Relaxed structures: YW4Cu3O12

In YW4Cu3O12, a fraction x of the W atoms was replaced by Mo. Every composition used one cell of 20 atoms with 4 of these sites, and the atoms and the lattice relaxed.

YW4Cu3O12 (Im-3), relaxed in HSE06:
{"group": "Im-3", "cell": {"a": 7.597}, "sites": [["Cu", "6b", 0, 0, 0.5], ["O", "24g", 0, 0.2845, 0.1928], ["W", "8c", 0.25, 0.25, 0.25], ["Y", "2a", 0, 0, 0]]}

YMoW3Cu3O12 (R-3), spin-polarized, relaxed in PBEsol:
{"group": "R-3", "cell": {"a": 10.575, "c": 6.64}, "sites": [["Cu", "9e", 0, 0.5, 0], ["Mo", "3b", 0, 0, 0.5], ["O", "18f", 0.0201, 0.1591, 0.6895], ["O", "18f", 0.0363, 0.2566, 0.0687], ["W", "9d", 0, 0.5, 0.5], ["Y", "3a", 0, 0, 0]]}

YMoW3Cu3O12 (R-3), spin-polarized, relaxed in HSE06:
{"group": "R-3", "cell": {"a": 10.634, "c": 6.783}, "sites": [["Cu", "9e", 0, 0.5, 0], ["Mo", "3b", 0, 0, 0.5], ["O", "18f", 0.0303, 0.1635, 0.694], ["O", "18f", 0.0344, 0.2514, 0.0635], ["W", "9d", 0, 0.5, 0.5], ["Y", "3a", 0, 0, 0]]}

YMo2W2Cu3O12 (C2/m), spin-polarized, relaxed in PBEsol (doubtful):
{"group": "C2/m", "cell": {"a": 10.591, "b": 7.513, "c": 7.528, "beta": 134.68}, "sites": [["Cu", "2b", 0, 0.5, 0], ["Cu", "2c", 0, 0, 0.5], ["Cu", "2d", 0, 0.5, 0.5], ["Mo", "4f", 0.25, 0.25, 0.5], ["O", "4i", 0.1784, 0, 0.4736], ["O", "4i", 0.1824, 0, 0.8886], ["O", "8j", 0.0028, 0.2935, 0.8229], ["O", "8j", 0.2059, 0.3199, 0.7102], ["W", "4e", 0.25, 0.25, 0], ["Y", "2a", 0, 0, 0]]}

YMo2W2Cu3O12 (C2/m), spin-polarized, relaxed in HSE06:
{"group": "C2/m", "cell": {"a": 10.557, "b": 7.555, "c": 7.651, "beta": 133.61}, "sites": [["Cu", "2b", 0, 0.5, 0], ["Cu", "2c", 0, 0, 0.5], ["Cu", "2d", 0, 0.5, 0.5], ["Mo", "4f", 0.25, 0.25, 0.5], ["O", "4i", 0.1584, 0, 0.4414], ["O", "4i", 0.1989, 0, 0.9169], ["O", "8j", 0.0099, 0.2864, 0.8289], ["O", "8j", 0.2131, 0.3129, 0.7232], ["W", "4e", 0.25, 0.25, 0], ["Y", "2a", 0, 0, 0]]}

YMo3WCu3O12 (R-3), relaxed in PBEsol:
{"group": "R-3", "cell": {"a": 10.635, "c": 6.487}, "sites": [["Cu", "9e", 0, 0.5, 0], ["Mo", "9d", 0, 0.5, 0.5], ["O", "18f", 0.0202, 0.8643, 0.6814], ["O", "18f", 0.0383, 0.7821, 0.0774], ["W", "3b", 0, 0, 0.5], ["Y", "3a", 0, 0, 0]]}

YMo3WCu3O12 (R-3), relaxed in HSE06:
{"group": "R-3", "cell": {"a": 10.814, "c": 6.491}, "sites": [["Cu", "9e", 0, 0.5, 0], ["Mo", "9d", 0, 0.5, 0.5], ["O", "18f", 0.0207, 0.7757, 0.0697], ["O", "18f", 0.0207, 0.8697, 0.6785], ["W", "3b", 0, 0, 0.5], ["Y", "3a", 0, 0, 0]]}

YMo4Cu3O12 (Im-3), relaxed in HSE06:
{"group": "Im-3", "cell": {"a": 7.537}, "sites": [["Cu", "6b", 0, 0, 0.5], ["Mo", "8c", 0.25, 0.25, 0.25], ["O", "24g", 0, 0.2881, 0.188], ["Y", "2a", 0, 0, 0]]}
